Relaxed structures: MgSiP2

In MgSiP2, a fraction x of the Mg atoms was replaced by Ca. Every composition used one cell of 8 atoms with 2 of these sites, and the atoms and the lattice relaxed.

CaSiP2 (I-42d), unstable to distortion according to a learned potential, relaxed in PBEsol:
{"group": "I-42d", "cell": {"a": 6.598, "c": 7.693}, "sites": [["Ca", "4a", 0, 0, 0], ["P", "8d", 0.175, 0.75, 0.625], ["Si", "4b", 0, 0, 0.5]]}
